Relaxed structures: Hf2Zr2C3

In Hf2Zr2C3, one C atom in 12 (next to 3 Hf and 3 Zr) was replaced by B, N or O. All runs used one cell of 28 atoms, in which the atoms and the lattice relaxed.

B substituting for C (next to 3 Hf and 3 Zr) in Hf2Zr2C3 (P-1), 1 in 12, relaxed in r2SCAN:
28
Lattice="-5.4626 -4.9855 0.0037 -4.5145 1.663 -5.6726 6.4152 -1.6654 -5.682" pbc="T T T"
Hf 0.415 -1.663 -10.736
C -1.074 -3.32 -9.948
Zr -2.47 -4.993 -9.301
Zr -2.454 -1.672 -9.253
Zr -0.127 -3.302 -7.778
Zr -0.145 0 -7.758
B -1.554 -4.987 -7.116
C -6.995 -3.325 -7.09
C -1.536 -1.648 -7.09
Hf -3.047 -3.301 -6.286
Hf 2.418 -1.687 -6.288
Hf -3.03 -0.004 -6.303
C -4.519 -4.984 -5.662
C 0.953 -3.326 -5.665
C -4.517 -1.658 -5.668
Hf -0.534 -1.664 -5.054
Hf -0.514 -4.986 -5.022
Hf -6 -3.325 -5.049
C -2.027 -0.006 -4.272
C -2.031 -3.319 -4.246
C 3.436 -1.67 -4.247
Zr -3.402 -4.988 -3.589
Zr -3.407 -1.653 -3.579
Zr -1.107 -3.319 -2.085
Zr -1.078 -0.023 -2.103
C -2.489 -1.677 -1.412
Hf -3.986 -3.321 -0.625
C 0.004 -0.006 -0.007

B substituting for C (next to 3 Hf and 3 Zr) in Hf2Zr2C3 (P-1), 1 in 12, relaxed in PBEsol:
28
Lattice="-5.4171 -4.9485 0.0025 -4.4777 1.6502 -5.622 6.3591 -1.6515 -5.6281" pbc="T T T"
Hf 0.407 -1.65 -10.631
C -1.069 -3.295 -9.854
Zr -2.462 -4.955 -9.216
Zr -2.443 -1.659 -9.165
Zr -0.118 -3.273 -7.712
Zr -0.139 -0.001 -7.69
B -1.542 -4.95 -7.052
C -6.939 -3.3 -7.028
C -1.525 -1.638 -7.027
Hf -3.006 -0.004 -6.252
Hf -3.026 -3.273 -6.234
Hf 2.394 -1.676 -6.235
C -4.48 -4.947 -5.613
C 0.941 -3.301 -5.614
C -4.481 -1.646 -5.617
Hf -0.511 -4.948 -4.966
Hf -5.953 -3.3 -4.997
Hf -0.532 -1.651 -5.001
C -2.015 -3.294 -4.207
C 3.406 -1.655 -4.207
C -2.011 -0.005 -4.23
Zr -3.383 -4.95 -3.554
Zr -3.387 -1.64 -3.543
Zr -1.092 -3.295 -2.07
Zr -1.058 -0.027 -2.089
C -2.469 -1.662 -1.402
Hf -3.951 -3.297 -0.627
C 0.003 -0.005 -0.008

N substituting for C (next to 3 Hf and 3 Zr) in Hf2Zr2C3 (P-1), 1 in 12, relaxed in r2SCAN:
28
Lattice="-5.451 -4.9604 0.0037 -4.5028 1.6525 -5.6341 6.3987 -1.6539 -5.6433" pbc="T T T"
C -3.56 -4.958 -11.265
Hf 0.421 -1.658 -10.653
C -1.074 -3.314 -9.865
Zr -2.452 -4.959 -9.194
Zr -2.458 -1.656 -9.201
Zr -0.16 -3.312 -7.712
Zr -0.155 -0.003 -7.719
N -1.52 -4.961 -7.019
C -6.986 -3.307 -7.036
C -1.535 -1.664 -7.041
Hf -3.029 -3.303 -6.255
Hf 2.42 -1.66 -6.263
Hf -3.026 0.003 -6.254
C -4.492 -4.961 -5.646
C 0.945 -3.306 -5.648
C -4.499 -1.66 -5.639
Hf -0.533 -4.96 -5.027
Hf -5.978 -3.308 -5.011
Hf -0.529 -1.651 -5.014
C -2.02 -3.313 -4.245
C 3.43 -1.65 -4.249
C -2.019 0.004 -4.225
Zr -3.406 -4.962 -3.559
Zr -3.405 -1.653 -3.559
Zr -1.099 -3.306 -2.079
Zr -1.104 0.004 -2.07
C -2.481 -1.643 -1.401
Hf -3.971 -3.31 -0.619

N substituting for C (next to 3 Hf and 3 Zr) in Hf2Zr2C3 (P-1), 1 in 12, relaxed in PBEsol:
28
Lattice="-5.4044 -4.9227 0.0011 -4.4674 1.6402 -5.5898 6.3419 -1.6419 -5.5938" pbc="T T T"
C -3.533 -4.921 -11.174
Hf 0.412 -1.646 -10.559
C -1.07 -3.288 -9.782
Zr -2.441 -4.922 -9.113
Zr -2.448 -1.643 -9.124
Zr -0.157 -3.288 -7.651
Zr -0.15 -0.003 -7.659
N -1.511 -4.923 -6.968
C -6.928 -3.281 -6.985
C -1.524 -1.649 -6.986
Hf -3.003 -3.28 -6.211
Hf 2.399 -1.646 -6.217
Hf -3.003 0.003 -6.209
C -4.459 -4.923 -5.6
C 0.935 -3.281 -5.6
C -4.463 -1.646 -5.594
Hf -0.532 -4.922 -4.982
Hf -5.929 -3.283 -4.967
Hf -0.527 -1.639 -4.968
C -2.006 -3.288 -4.206
C 3.397 -1.639 -4.208
C -2.005 0.003 -4.189
Zr -3.386 -4.925 -3.527
Zr -3.385 -1.641 -3.528
Zr -1.084 -3.281 -2.066
Zr -1.09 0.006 -2.056
C -2.459 -1.632 -1.394
Hf -3.937 -3.285 -0.621

O substituting for C (next to 3 Hf and 3 Zr) in Hf2Zr2C3 (P-1), 1 in 12, relaxed in r2SCAN:
28
Lattice="-5.4512 -4.9597 0.0048 -4.5021 1.6526 -5.63 6.3991 -1.6527 -5.64" pbc="T T T"
C -3.562 -4.953 -11.254
Hf 0.418 -1.661 -10.646
C -1.074 -3.315 -9.857
Zr -2.464 -4.959 -9.217
Zr -2.456 -1.66 -9.192
Zr -0.141 -3.29 -7.718
Zr -0.155 -0.005 -7.716
O -1.499 -4.957 -6.991
C -6.985 -3.307 -7.031
C -1.54 -1.67 -7.032
Hf -3.023 0.007 -6.253
Hf -3.051 -3.264 -6.237
Hf 2.395 -1.698 -6.249
C -4.476 -4.959 -5.655
C 0.938 -3.307 -5.645
C -4.499 -1.663 -5.635
Hf -0.517 -4.956 -4.997
Hf -5.982 -3.308 -5.002
Hf -0.536 -1.646 -5.005
C -2.019 -3.316 -4.251
C 3.431 -1.646 -4.254
C -2.014 0.01 -4.222
Zr -3.405 -4.961 -3.558
Zr -3.407 -1.643 -3.549
Zr -1.104 -3.301 -2.079
Zr -1.08 -0.019 -2.078
C -2.487 -1.636 -1.395
Hf -3.967 -3.313 -0.624

O substituting for C (next to 3 Hf and 3 Zr) in Hf2Zr2C3 (P-1), 1 in 12, relaxed in PBEsol:
28
Lattice="-5.4056 -4.9221 0.0035 -4.4656 1.6399 -5.5855 6.3445 -1.6403 -5.5932" pbc="T T T"
C -3.532 -4.918 -11.164
Hf 0.412 -1.649 -10.554
C -1.066 -3.288 -9.777
Zr -2.447 -4.921 -9.137
Zr -2.444 -1.646 -9.117
Zr -0.14 -3.267 -7.656
Zr -0.15 -0.005 -7.656
C -6.928 -3.282 -6.978
C -1.527 -1.655 -6.979
O -1.491 -4.921 -6.944
Hf -3.022 -3.246 -6.195
Hf 2.378 -1.679 -6.205
Hf -2.999 0.006 -6.208
C -4.444 -4.922 -5.607
C 0.931 -3.281 -5.599
C -4.462 -1.648 -5.591
Hf -0.517 -4.919 -4.956
Hf -5.931 -3.283 -4.958
Hf -0.531 -1.634 -4.96
C -2.003 -3.289 -4.211
C 3.401 -1.636 -4.214
C -1.999 0.008 -4.186
Zr -3.384 -4.923 -3.527
Zr -3.385 -1.634 -3.521
Zr -1.089 -3.278 -2.065
Zr -1.07 -0.016 -2.062
C -2.465 -1.626 -1.388
Hf -3.934 -3.287 -0.625
